Crystal record: AuCuIn2Sn4 (P-3m1)

The starting structure is that of AuSn (P6_3/mmc), with 1/2 of the Au replaced by In and 1/4 of the Au replaced by Cu in one ordered arrangement.

Method
We optimised the atoms and lattice with plane-wave r2SCAN in VASP, keeping the symmetry. For comparison we relaxed it with PBEsol (VASP) and the machine-learned potential PET-OMat-S.

Computing times, on virtual CPUs of a shared server
Method | k-points | One run
r2SCAN (VASP) | 9×9×3 | not given
r2SCAN (GPAW) | 9×9×3 | 2.4 min on 8 CPUs
PBEsol (VASP) | 9×9×3 | not given
PET-OMat-S | n/a | under 1 s on 1 CPU
One run is the wall time to compute the 8-atom cell from scratch, at fixed geometry with those k-points, plus any analysis of its bands, orbitals and charges, which differs between methods.

A machine-learned potential finds that this structure, once disturbed, distorts and gains at least 14 meV per atom. The density of states is a broadened average over interpolated bands, and can be 20% or more from the value at the Fermi level itself. The k-mesh alone can make changes of about 3% in the density of states, so its trend here is hardly resolved.

Structure
Trigonal, P-3m1 (No. 164), with a = 4.441 Å, c = 11.715 Å
Cu 1a (0, 0, 0)
In 2c (0, 0, 0.2411)
Sn 2d (2/3, 1/3, 0.0849), 2d (1/3, 2/3, 0.3987)
Au 1b (0, 0, 1/2)

Stability
At 0 K, PET-OMat-S finds it unstable, with imaginary vibration in a supercell of 32 atoms (down to 31i cm⁻¹).

Properties
Formation energy (eV/atom): r2SCAN gives 0.005, PBEsol gives −0.048, PET-OMat-S gives −0.014
Volume per atom (Å³): r2SCAN gives 25.01, PBEsol gives 24.40, PET-OMat-S gives 26.48
Bulk modulus (GPa): PET-OMat-S gives 32
Density of states at E_F (states/eV per atom): r2SCAN gives 0.34, PBEsol gives 0.36

It has no band gap in r2SCAN.